Orthorhombic NdFe10Si2 from first principles

The starting structure is Materials Project mp-1220494.

VASP relaxed the atoms and the lattice in PBE, with PBE PAW potentials (Si, Fe_pv, Nd_3), a 520 eV cutoff, Gaussian smearing of 0.1 eV and 6×6×6 k-points along the computed cell's own vectors. The spins are collinear and spin–orbit coupling is left out, so no moment has an orbital part. An atom's moment is the part within a sphere round it, so the atoms' moments needn't add up to the cell's. In a test, such moments on V to Ni lay typically 0.2 to 0.4 μB from measured ordered moments. In a test, a search of spin orders like the one below ended with antiparallel spins for three in four known antiferromagnets, and with parallel ones for seven in eight ferromagnets.

Computing times, on virtual CPUs of a shared Intel Xeon server
Method | k-points | Work | Runs | Total CPU time
PBE (VASP) | 6×6×6 | 1 cell of 13 atoms, relaxed | 7 | 24 h
A total includes any relaxation, mostly from another method's geometry, and further runs for band edges, spin states, other properties or references, whose cells and meshes can differ.

The 4f electrons of Nd are frozen in the core, as in Nd³⁺, so no computed moment includes theirs. By Hund's rules the free ion has 3.27 μB, from spin and orbit together, and a crystal's field can lower that. The PBE formation energy is against the pure elements, each relaxed by the same method, and has no fitted corrections. In a test on known compounds, such values lay typically 0.05 eV per atom from measured enthalpies, and over 0.18 in one case of ten. It doesn't show whether the crystal is stable against other compounds.

The crystal is orthorhombic, Immm (No. 71), with a = 4.721 Å, b = 8.395 Å, c = 8.448 Å. These and the sites are of the conventional cell, and the computed one has 13 atoms.

Element | Site | Position | Spin moment in PBE, without the 4f electrons of Nd (μB)
Si | 4j | 1/2, 0, 0.2409 | −0.09
Fe | 4i | 0, 0, 0.3622 | 2.34
Fe | 4g | 0, 0.3568, 0 | 2.36
Fe | 4h | 1/2, 0.2179, 0 | 2.25
Fe | 8k | 1/4, 1/4, 1/4 | 1.84
Nd | 2a | 0, 0, 0 | −0.22

Property | Method and value
Net spin moment of the 13-atom cell, without the 4f electrons of Nd | PBE gives 20.31 μB
Formation energy | PBE gives −0.207 eV/atom
Volume | PBE gives 12.88 Å³ per atom

In PBE the state given has parallel spins, and no gap or one of under 0.1 eV. Its spins started with sizes of 3 μB on Fe. The crystal was first relaxed from a start with parallel spins, and two other patterns of signs were then tried at that geometry. The first state is the one given. The nearest other had antiparallel spins that cancel, and lay 34 meV per atom of Fe above it. An order that wasn't tried may lie lower. The relaxation kept the symmetry of the atoms and their starting spins. Any distortions of under 0.02 Å were then averaged out.